Relaxed structures: TaNb5N6

The amount of Ti in TaNb5N6 was varied, by putting it in place of one Nb atom (site 2 of 3) in cells of 36 and 12 atoms. In each cell the atoms and the lattice relaxed.

TaNb5N6 (P-6m2), relaxed in r2SCAN (VASP):
{"group": "P-6m2", "cell": {"a": 2.951, "c": 17.276}, "sites": [["N", "2h", "1/3", "2/3", 0.0828], ["N", "2h", "1/3", "2/3", 0.2501], ["N", "2h", "1/3", "2/3", 0.4167], ["Nb", "1f", "2/3", "1/3", 0.5], ["Nb", "2i", "2/3", "1/3", 0.1669], ["Nb", "2i", "2/3", "1/3", 0.3334], ["Ta", "1e", "2/3", "1/3", 0]]}

TaNb5N6 (P-6m2), relaxed in PBEsol (Quantum ESPRESSO):
{"group": "P-6m2", "cell": {"a": 2.933, "c": 17.162}, "sites": [["N", "2h", "1/3", "2/3", 0.0827], ["N", "2h", "1/3", "2/3", 0.25], ["N", "2h", "1/3", "2/3", 0.4167], ["Nb", "1f", "2/3", "1/3", 0.5], ["Nb", "2i", "2/3", "1/3", 0.1668], ["Nb", "2i", "2/3", "1/3", 0.3334], ["Ta", "1e", "2/3", "1/3", 0]]}

Ti substituting for Nb (site 2 of 3) in TaNb5N6 (P-6m2), 6.67% Ti, relaxed in r2SCAN (VASP):
{"group": "P31m", "cell": {"a": 5.105, "c": 17.212}, "sites": [["N", "3c", 0, 0.6667, 0.5831], ["N", "3c", 0, 0.6667, 0.7501], ["N", "3c", 0, 0.6668, 0.4162], ["N", "3c", 0, 0.6668, 0.9176], ["N", "3c", 0, 0.6681, 0.0833], ["N", "3c", 0, 0.6683, 0.2497], ["Nb", "1a", 0, 0, 0.3317], ["Nb", "1a", 0, 0, 0.4993], ["Nb", "1a", 0, 0, 0.6665], ["Nb", "1a", 0, 0, 0.8338], ["Nb", "2b", "1/3", "2/3", 0.1669], ["Nb", "2b", "1/3", "2/3", 0.3324], ["Nb", "2b", "1/3", "2/3", 0.4994], ["Nb", "2b", "1/3", "2/3", 0.6665], ["Nb", "2b", "1/3", "2/3", 0.8337], ["Ta", "1a", 0, 0, 0.0018], ["Ta", "2b", "1/3", "2/3", 0.0011], ["Ti", "1a", 0, 0, 0.1669]]}

Ti substituting for Nb (site 2 of 3) in TaNb5N6 (P-6m2), 6.67% Ti, relaxed in PBEsol (Quantum ESPRESSO):
{"group": "P31m", "cell": {"a": 5.074, "c": 17.097}, "sites": [["N", "3c", 0, 0.6667, 0.583], ["N", "3c", 0, 0.6667, 0.7502], ["N", "3c", 0, 0.6668, 0.4161], ["N", "3c", 0, 0.6668, 0.9179], ["N", "3c", 0, 0.6685, 0.0834], ["N", "3c", 0, 0.6687, 0.2495], ["Nb", "1a", 0, 0, 0.3316], ["Nb", "1a", 0, 0, 0.4993], ["Nb", "1a", 0, 0, 0.6666], ["Nb", "1a", 0, 0, 0.8339], ["Nb", "2b", "1/3", "2/3", 0.1669], ["Nb", "2b", "1/3", "2/3", 0.3323], ["Nb", "2b", "1/3", "2/3", 0.4993], ["Nb", "2b", "1/3", "2/3", 0.6666], ["Nb", "2b", "1/3", "2/3", 0.8338], ["Ta", "1a", 0, 0, 0.0018], ["Ta", "2b", "1/3", "2/3", 0.0011], ["Ti", "1a", 0, 0, 0.1668]]}

Ti substituting for Nb (site 2 of 3) in TaNb5N6 (P-6m2), 20% Ti, relaxed in r2SCAN (VASP):
12
Lattice="2.9433 0 0 -1.4717 2.549 0 0 0 17.0776" pbc="T T T"
N 0 1.699 1.374
Nb 1.472 0.85 2.815
N 0 1.699 4.257
Nb 1.472 0.85 5.695
N 0 1.699 7.132
Nb 1.472 0.85 8.574
N 0 1.699 10.003
Nb 1.472 0.85 11.454
N 0 1.699 12.857
Ti 1.472 0.85 14.225
N 0 1.699 15.61
Ta 1.472 0.85 17.007

Ti substituting for Nb (site 2 of 3) in TaNb5N6 (P-6m2), 20% Ti, relaxed in PBEsol (Quantum ESPRESSO):
12
Lattice="2.9244 0 0 -1.4622 2.5326 0 0 0 16.965" pbc="T T T"
N 0 1.688 1.362
Nb 1.462 0.844 2.795
N 0 1.688 4.228
Nb 1.462 0.844 5.657
N 0 1.688 7.085
Nb 1.462 0.844 8.519
N 0 1.688 9.938
Nb 1.462 0.844 11.38
N 0 1.688 12.774
Ti 1.462 0.844 14.132
N 0 1.688 15.509
Ta 1.462 0.844 16.893
